Relaxed structures: B2ClBr5

Hydrostatic pressure was applied to B2ClBr5. The atoms and the lattice relaxed at each pressure.

B2ClBr5 (Pm), relaxed in rev-vdW-DF2 (Quantum ESPRESSO) (doubtful: two programs disagree under rev-vdW-DF2):
{"group": "Pm", "cell": {"a": 6.376, "b": 6.755, "c": 6.399, "beta": 119.82}, "sites": [["B", "1a", 0.0036, 0, 0.003], ["B", "1b", 0.6711, 0.5, 0.3307], ["Br", "1a", 0.0211, 0, 0.7132], ["Br", "1a", 0.2929, 0, 0.3094], ["Br", "1a", 0.696, 0, 0.9866], ["Br", "1b", 0.3809, 0.5, 0.0237], ["Br", "1b", 0.6485, 0.5, 0.618], ["Cl", "1b", 0.953, 0.5, 0.3481]]}

B2ClBr5 (Pm), at 1 GPa, relaxed in HSE06+D3 (VASP):
{"group": "Pm", "cell": {"a": 6.291, "b": 6.708, "c": 6.318, "beta": 119.77}, "sites": [["B", "1a", 0.0039, 0, 0.0029], ["B", "1b", 0.6708, 0.5, 0.3308], ["Br", "1a", 0.0221, 0, 0.7132], ["Br", "1a", 0.2931, 0, 0.3097], ["Br", "1a", 0.6957, 0, 0.9861], ["Br", "1b", 0.3798, 0.5, 0.024], ["Br", "1b", 0.6486, 0.5, 0.6187], ["Cl", "1b", 0.953, 0.5, 0.3473]]}

B2ClBr5 (Pm), at 1 GPa, relaxed in rev-vdW-DF2 (Quantum ESPRESSO):
{"group": "Pm", "cell": {"a": 6.19, "b": 6.454, "c": 6.212, "beta": 119.78}, "sites": [["B", "1a", 0.0031, 0, 0.0027], ["B", "1b", 0.6721, 0.5, 0.3309], ["Br", "1a", 0.0185, 0, 0.7033], ["Br", "1a", 0.3014, 0, 0.3164], ["Br", "1a", 0.6884, 0, 0.9887], ["Br", "1b", 0.3716, 0.5, 0.0174], ["Br", "1b", 0.6511, 0.5, 0.6276], ["Cl", "1b", 0.9608, 0.5, 0.3456]]}

B2ClBr5 (Pm), at 1 GPa, relaxed in r2SCAN+D3(BJ) (VASP):
{"group": "Pm", "cell": {"a": 6.19, "b": 6.47, "c": 6.211, "beta": 119.8}, "sites": [["B", "1a", 0.0031, 0, 0.0024], ["B", "1b", 0.6721, 0.5, 0.3312], ["Br", "1a", 0.0184, 0, 0.705], ["Br", "1a", 0.2997, 0, 0.3142], ["Br", "1a", 0.6904, 0, 0.9885], ["Br", "1b", 0.3734, 0.5, 0.0194], ["Br", "1b", 0.6511, 0.5, 0.6259], ["Cl", "1b", 0.9589, 0.5, 0.346]]}

B2ClBr5 (Pm), at 2 GPa, relaxed in HSE06+D3 (VASP):
{"group": "Pm", "cell": {"a": 6.154, "b": 6.462, "c": 6.18, "beta": 119.79}, "sites": [["B", "1a", 0.0033, 0, 0.003], ["B", "1b", 0.6718, 0.5, 0.3306], ["Br", "1a", 0.0199, 0, 0.7063], ["Br", "1a", 0.2993, 0, 0.3155], ["Br", "1a", 0.6896, 0, 0.9877], ["Br", "1b", 0.3736, 0.5, 0.0184], ["Br", "1b", 0.6501, 0.5, 0.625], ["Cl", "1b", 0.9594, 0.5, 0.3462]]}

B2ClBr5 (Pm), at 2 GPa, relaxed in rev-vdW-DF2 (Quantum ESPRESSO):
{"group": "Pm", "cell": {"a": 6.081, "b": 6.28, "c": 6.103, "beta": 119.76}, "sites": [["B", "1a", 0.003, 0, 0.0026], ["B", "1b", 0.6727, 0.5, 0.331], ["Br", "1a", 0.017, 0, 0.6975], ["Br", "1a", 0.3065, 0, 0.3207], ["Br", "1a", 0.6839, 0, 0.99], ["Br", "1b", 0.3659, 0.5, 0.0137], ["Br", "1b", 0.6525, 0.5, 0.6331], ["Cl", "1b", 0.9655, 0.5, 0.3441]]}

B2ClBr5 (Pm), at 2 GPa, relaxed in r2SCAN+D3(BJ) (VASP):
{"group": "Pm", "cell": {"a": 6.082, "b": 6.301, "c": 6.103, "beta": 119.78}, "sites": [["B", "1a", 0.0029, 0, 0.0023], ["B", "1b", 0.6727, 0.5, 0.3312], ["Br", "1a", 0.0167, 0, 0.6993], ["Br", "1a", 0.3045, 0, 0.3184], ["Br", "1a", 0.686, 0, 0.9899], ["Br", "1b", 0.3679, 0.5, 0.0158], ["Br", "1b", 0.6526, 0.5, 0.6314], ["Cl", "1b", 0.9635, 0.5, 0.3445]]}

B2ClBr5 (Pm), at 4 GPa, relaxed in HSE06+D3 (VASP):
{"group": "Pm", "cell": {"a": 5.977, "b": 6.181, "c": 6.002, "beta": 119.75}, "sites": [["B", "1a", 0.003, 0, 0.0027], ["B", "1b", 0.6728, 0.5, 0.3309], ["Br", "1a", 0.0173, 0, 0.6966], ["Br", "1a", 0.3076, 0, 0.3221], ["Br", "1a", 0.6825, 0, 0.9898], ["Br", "1b", 0.3646, 0.5, 0.0124], ["Br", "1b", 0.652, 0.5, 0.6339], ["Cl", "1b", 0.9672, 0.5, 0.3442]]}

B2ClBr5 (Pm), at 4 GPa, relaxed in rev-vdW-DF2 (Quantum ESPRESSO):
{"group": "Pm", "cell": {"a": 5.939, "b": 6.055, "c": 5.959, "beta": 119.75}, "sites": [["B", "1a", 0.0026, 0, 0.0025], ["B", "1b", 0.6738, 0.5, 0.331], ["Br", "1a", 0.0149, 0, 0.6899], ["Br", "1a", 0.3129, 0, 0.3265], ["Br", "1a", 0.6781, 0, 0.9918], ["Br", "1b", 0.3585, 0.5, 0.0087], ["Br", "1b", 0.6541, 0.5, 0.6401], ["Cl", "1b", 0.9721, 0.5, 0.3422]]}

B2ClBr5 (Pm), at 4 GPa, relaxed in r2SCAN+D3(BJ) (VASP):
{"group": "Pm", "cell": {"a": 5.943, "b": 6.082, "c": 5.963, "beta": 119.76}, "sites": [["B", "1a", 0.0025, 0, 0.0021], ["B", "1b", 0.6737, 0.5, 0.3313], ["Br", "1a", 0.0148, 0, 0.6919], ["Br", "1a", 0.3108, 0, 0.3239], ["Br", "1a", 0.6803, 0, 0.9915], ["Br", "1b", 0.3608, 0.5, 0.011], ["Br", "1b", 0.6542, 0.5, 0.6382], ["Cl", "1b", 0.9699, 0.5, 0.3428]]}
